Crystal record: In5B2AlP8 (Pm)

This crystal was derived from In5Ga2AlP8 (Pm; itself made from InP by substitution) by replacing Ga by B.

PBEsol: plane-wave DFT (VASP), gave the structure
HSE06@PBE: hybrid DFT (GPAW), at the PBEsol geometry
PET-OMAD-S: machine-learned potential, relaxed for itself

Computing times, on virtual CPUs of a shared server
Method | k-points | One run
PBEsol (VASP) | 4×7×3 | not given
HSE06@PBE (GPAW) | 2×4×2 | 5.6 min on 4 CPUs
PET-OMAD-S | n/a | under 1 s on 1 CPU
One run is the wall time to compute the 16-atom cell from scratch, at fixed geometry with those k-points, plus any analysis of its bands, orbitals and charges, which differs between methods.

The formation energy's elemental references include orthorhombic P.

The crystal is monoclinic (Pm). Its primitive cell in POSCAR format:
In5B2AlP8
1.0
7.7861 0 -0.0574
0 3.8569 0
-0.0809 0 11.0828
Al P B In
1 8 2 5
Direct
0.73 0.5 0.2385
0.2496 0 0.3673
0.7436 0 0.3693
0.0454 0.5 0.6633
0.4646 0.5 0.6482
0.7116 0 0.895
0.2854 0 0.8646
0.5015 0.5 0.0808
0.9822 0.5 0.1276
0.4933 0 0.9811
0.2708 0.5 0.7617
0.0084 0 0.9903
0.2631 0.5 0.2306
0.4915 0 0.5089
0.0113 0 0.5127
0.7477 0.5 0.76

Al has 4 P at 2.33 to 2.48 Å; In has 4 P at 2.43 to 2.60 Å; B has 4 P at 1.96 to 2.24 Å.

At 0 K, PET-OMAD-S finds no imaginary vibration in a supercell of 32 atoms.

Method | Band gap (eV) | Formation energy (eV/atom) | Volume per atom (Å³) | Bulk modulus (GPa)
PBEsol | 0.15 | −0.061 | 20.80 | n/a
HSE06@PBE | 0.87 | n/a | n/a | n/a
PET-OMAD-S | n/a | −0.070 | 20.76 | 77

The PBEsol gap is so narrow that the bands may be crossed or inverted.